Relaxed structures: Zr4MgTi11Ru8

A second Mg atom was put on Ti sites at different distances from the first, in Mg-doped ZrTi3Ru2. All runs used one cell of 24 atoms, in which the atoms and the lattice relaxed.

Zr4MgTi11Ru8 (I4mm), relaxed in r2SCAN:
{"group": "I4mm", "cell": {"a": 6.174, "c": 20.562}, "sites": [["Mg", "2a", 0, 0, 0.3517], ["Ru", "8c", 0.2465, 0.2465, 0.9262], ["Ru", "8c", 0.2497, 0.2497, 0.5752], ["Ti", "2a", 0, 0, 0.1468], ["Ti", "2a", 0, 0, 0.4985], ["Ti", "2a", 0, 0, 0.6478], ["Ti", "2a", 0, 0, 0.8514], ["Ti", "2a", 0, 0, 0.9997], ["Ti", "4b", 0, 0.5, 0.0007], ["Ti", "4b", 0, 0.5, 0.1482], ["Ti", "4b", 0, 0.5, 0.3555], ["Zr", "8c", 0.2471, 0.2471, 0.7474]]}

Zr4MgTi11Ru8 (I4mm), relaxed in PBEsol:
{"group": "I4mm", "cell": {"a": 6.127, "c": 20.275}, "sites": [["Mg", "2a", 0, 0, 0.351], ["Ru", "8c", 0.2461, 0.2461, 0.9258], ["Ru", "8c", 0.2495, 0.2495, 0.576], ["Ti", "2a", 0, 0, 0.1478], ["Ti", "2a", 0, 0, 0.4984], ["Ti", "2a", 0, 0, 0.6492], ["Ti", "2a", 0, 0, 0.8496], ["Ti", "2a", 0, 0, 0.9996], ["Ti", "4b", 0, 0.5, 0.0005], ["Ti", "4b", 0, 0.5, 0.1492], ["Ti", "4b", 0, 0.5, 0.3535], ["Zr", "8c", 0.2486, 0.2486, 0.7478]]}

Zr2MgTi5Ru4 (I4mm), close pair, relaxed in r2SCAN:
{"group": "I4mm", "cell": {"a": 6.191, "c": 20.61}, "sites": [["Mg", "2a", 0, 0, 0.352], ["Mg", "2a", 0, 0, 0.4987], ["Ru", "8c", 0.2427, 0.2427, 0.9249], ["Ru", "8c", 0.2461, 0.2461, 0.0765], ["Ti", "2a", 0, 0, 0.0007], ["Ti", "2a", 0, 0, 0.148], ["Ti", "2a", 0, 0, 0.6432], ["Ti", "2a", 0, 0, 0.8549], ["Ti", "4b", 0, 0.5, 0.0012], ["Ti", "4b", 0, 0.5, 0.1475], ["Ti", "4b", 0, 0.5, 0.3575], ["Zr", "8c", 0.2424, 0.2424, 0.7461]]}

Zr2MgTi5Ru4 (I4mm), close pair, relaxed in PBEsol:
{"group": "I4mm", "cell": {"a": 6.148, "c": 20.302}, "sites": [["Mg", "2a", 0, 0, 0.3512], ["Mg", "2a", 0, 0, 0.4989], ["Ru", "8c", 0.2425, 0.2425, 0.9245], ["Ru", "8c", 0.2463, 0.2463, 0.0774], ["Ti", "2a", 0, 0, 0.0002], ["Ti", "2a", 0, 0, 0.1489], ["Ti", "2a", 0, 0, 0.6449], ["Ti", "2a", 0, 0, 0.8524], ["Ti", "4b", 0, 0.5, 0.0007], ["Ti", "4b", 0, 0.5, 0.1486], ["Ti", "4b", 0, 0.5, 0.3554], ["Zr", "8c", 0.2445, 0.2445, 0.7467]]}

Zr2MgTi5Ru4 (I4/mmm), middle pair, relaxed in r2SCAN:
{"group": "I4/mmm", "cell": {"a": 6.181, "c": 20.701}, "sites": [["Mg", "4e", 0, 0, 0.399], ["Ru", "16m", 0.246, 0.246, 0.1764], ["Ti", "4d", 0, 0.5, 0.25], ["Ti", "4e", 0, 0, 0.1046], ["Ti", "4e", 0, 0, 0.2524], ["Ti", "8g", 0, 0.5, 0.1052], ["Zr", "8h", 0.2391, 0.2391, 0]]}

Zr2MgTi5Ru4 (I4/mmm), middle pair, relaxed in PBEsol:
{"group": "I4/mmm", "cell": {"a": 6.136, "c": 20.419}, "sites": [["Mg", "4e", 0, 0, 0.3999], ["Ru", "16m", 0.2457, 0.2457, 0.1758], ["Ti", "4d", 0, 0.5, 0.25], ["Ti", "4e", 0, 0, 0.1034], ["Ti", "4e", 0, 0, 0.2526], ["Ti", "8g", 0, 0.5, 0.1037], ["Zr", "8h", 0.241, 0.241, 0]]}

Zr2MgTi5Ru4 (Imma), far pair, relaxed in r2SCAN:
{"group": "Imma", "cell": {"a": 6.176, "b": 6.182, "c": 20.69}, "sites": [["Mg", "4e", 0, 0.25, 0.148], ["Ru", "16j", 0.247, 0.004, 0.5736], ["Ti", "4e", 0, 0.25, 0.0021], ["Ti", "4e", 0, 0.25, 0.3576], ["Ti", "4e", 0, 0.25, 0.5015], ["Ti", "4e", 0, 0.25, 0.6483], ["Ti", "4e", 0, 0.25, 0.8544], ["Zr", "8g", 0.25, 0.0091, 0.75]]}

Zr2MgTi5Ru4 (Imma), far pair, relaxed in PBEsol:
{"group": "Imma", "cell": {"a": 6.131, "b": 6.138, "c": 20.411}, "sites": [["Mg", "4e", 0, 0.25, 0.3511], ["Ru", "16j", 0.2468, 0.0043, 0.9258], ["Ti", "4e", 0, 0.25, 0.1442], ["Ti", "4e", 0, 0.25, 0.4978], ["Ti", "4e", 0, 0.25, 0.6466], ["Ti", "4e", 0, 0.25, 0.8507], ["Ti", "4e", 0, 0.25, 0.9989], ["Zr", "8g", 0.25, 0.007, 0.75]]}
